Relaxed structures: InGaAl3N5

Biaxial strain was applied to InGaAl3N5 in the (0001) plane. Positive strain is tensile. Indices refer to the conventional cell of the ordered crystal (R3m). The atoms and the rest of the lattice relaxed, so that the only stress is the imposed one.

InGaAl3N5 (R3m), relaxed in r2SCAN (VASP):
{"group": "R3m", "cell": {"a": 3.189, "c": 39.472}, "sites": [["Al", "3a", 0, 0, 0.1992], ["Al", "3a", 0, 0, 0.4035], ["Al", "3a", 0, 0, 0.5957], ["Ga", "3a", 0, 0, 0.8012], ["In", "3a", 0, 0, 0.999], ["N", "3a", 0, 0, 0.1517], ["N", "3a", 0, 0, 0.3564], ["N", "3a", 0, 0, 0.5479], ["N", "3a", 0, 0, 0.7517], ["N", "3a", 0, 0, 0.9438]]}

InGaAl3N5 (R3m), relaxed in PBEsol (VASP):
{"group": "R3m", "cell": {"a": 3.191, "c": 39.451}, "sites": [["Al", "3a", 0, 0, 0.4041], ["Al", "3a", 0, 0, 0.5965], ["Al", "3a", 0, 0, 0.8008], ["Ga", "3a", 0, 0, 0.1988], ["In", "3a", 0, 0, 0.001], ["N", "3a", 0, 0, 0.0561], ["N", "3a", 0, 0, 0.2483], ["N", "3a", 0, 0, 0.4521], ["N", "3a", 0, 0, 0.6437], ["N", "3a", 0, 0, 0.8485]]}

InGaAl3N5 (R3m), -1.5% biaxial strain in the (0001) plane, relaxed in r2SCAN (VASP):
{"group": "R3m", "cell": {"a": 3.142, "c": 39.72}, "sites": [["Al", "3a", 0, 0, 0.199], ["Al", "3a", 0, 0, 0.4034], ["Al", "3a", 0, 0, 0.5955], ["Ga", "3a", 0, 0, 0.801], ["In", "3a", 0, 0, 0.9986], ["N", "3a", 0, 0, 0.1519], ["N", "3a", 0, 0, 0.3567], ["N", "3a", 0, 0, 0.548], ["N", "3a", 0, 0, 0.7519], ["N", "3a", 0, 0, 0.9439]]}

InGaAl3N5 (R3m), -1.5% biaxial strain in the (0001) plane, relaxed in PBEsol (VASP):
{"group": "R3m", "cell": {"a": 3.143, "c": 39.712}, "sites": [["Al", "3a", 0, 0, 0.199], ["Al", "3a", 0, 0, 0.4034], ["Al", "3a", 0, 0, 0.5957], ["Ga", "3a", 0, 0, 0.801], ["In", "3a", 0, 0, 0.9986], ["N", "3a", 0, 0, 0.1517], ["N", "3a", 0, 0, 0.3566], ["N", "3a", 0, 0, 0.548], ["N", "3a", 0, 0, 0.752], ["N", "3a", 0, 0, 0.9441]]}

InGaAl3N5 (R3m), +1.5% biaxial strain in the (0001) plane, relaxed in r2SCAN (VASP):
{"group": "R3m", "cell": {"a": 3.237, "c": 39.231}, "sites": [["Al", "3a", 0, 0, 0.4041], ["Al", "3a", 0, 0, 0.5965], ["Al", "3a", 0, 0, 0.8007], ["Ga", "3a", 0, 0, 0.1986], ["In", "3a", 0, 0, 0.0005], ["N", "3a", 0, 0, 0.0563], ["N", "3a", 0, 0, 0.2486], ["N", "3a", 0, 0, 0.4523], ["N", "3a", 0, 0, 0.6439], ["N", "3a", 0, 0, 0.8486]]}

InGaAl3N5 (R3m), +1.5% biaxial strain in the (0001) plane, relaxed in PBEsol (VASP):
{"group": "R3m", "cell": {"a": 3.239, "c": 39.195}, "sites": [["Al", "3a", 0, 0, 0.4039], ["Al", "3a", 0, 0, 0.5964], ["Al", "3a", 0, 0, 0.8007], ["Ga", "3a", 0, 0, 0.1986], ["In", "3a", 0, 0, 0.0006], ["N", "3a", 0, 0, 0.0562], ["N", "3a", 0, 0, 0.2485], ["N", "3a", 0, 0, 0.4523], ["N", "3a", 0, 0, 0.644], ["N", "3a", 0, 0, 0.8488]]}

InGaAl3N5 (R3m), +3% biaxial strain in the (0001) plane, relaxed in r2SCAN (VASP):
{"group": "R3m", "cell": {"a": 3.285, "c": 38.997}, "sites": [["Al", "3a", 0, 0, 0.4039], ["Al", "3a", 0, 0, 0.5964], ["Al", "3a", 0, 0, 0.8006], ["Ga", "3a", 0, 0, 0.1985], ["In", "3a", 0, 0, 0.0001], ["N", "3a", 0, 0, 0.0563], ["N", "3a", 0, 0, 0.2488], ["N", "3a", 0, 0, 0.4524], ["N", "3a", 0, 0, 0.6442], ["N", "3a", 0, 0, 0.8488]]}

InGaAl3N5 (R3m), +3% biaxial strain in the (0001) plane, relaxed in PBEsol (VASP):
{"group": "R3m", "cell": {"a": 3.287, "c": 38.946}, "sites": [["Al", "3a", 0, 0, 0.1995], ["Al", "3a", 0, 0, 0.4036], ["Al", "3a", 0, 0, 0.5963], ["Ga", "3a", 0, 0, 0.8015], ["In", "3a", 0, 0, 0.9998], ["N", "3a", 0, 0, 0.151], ["N", "3a", 0, 0, 0.3557], ["N", "3a", 0, 0, 0.5476], ["N", "3a", 0, 0, 0.7512], ["N", "3a", 0, 0, 0.9438]]}

InGaAl3N5 (R3m), +3% biaxial strain in the (0001) plane, other dimensions held, relaxed in r2SCAN (VASP):
{"group": "R3m", "cell": {"a": 3.285, "c": 39.472}, "sites": [["Al", "3a", 0, 0, 0.404], ["Al", "3a", 0, 0, 0.5966], ["Al", "3a", 0, 0, 0.8007], ["Ga", "3a", 0, 0, 0.1986], ["In", "3a", 0, 0, 0.0003], ["N", "3a", 0, 0, 0.0562], ["N", "3a", 0, 0, 0.2486], ["N", "3a", 0, 0, 0.4523], ["N", "3a", 0, 0, 0.644], ["N", "3a", 0, 0, 0.8486]]}

InGaAl3N5 (R3m), +3% biaxial strain in the (0001) plane, other dimensions held, relaxed in PBEsol (VASP):
{"group": "R3m", "cell": {"a": 3.287, "c": 39.451}, "sites": [["Al", "3a", 0, 0, 0.1994], ["Al", "3a", 0, 0, 0.4035], ["Al", "3a", 0, 0, 0.5962], ["Ga", "3a", 0, 0, 0.8013], ["In", "3a", 0, 0, 0.9997], ["N", "3a", 0, 0, 0.1512], ["N", "3a", 0, 0, 0.3558], ["N", "3a", 0, 0, 0.5477], ["N", "3a", 0, 0, 0.7514], ["N", "3a", 0, 0, 0.9439]]}
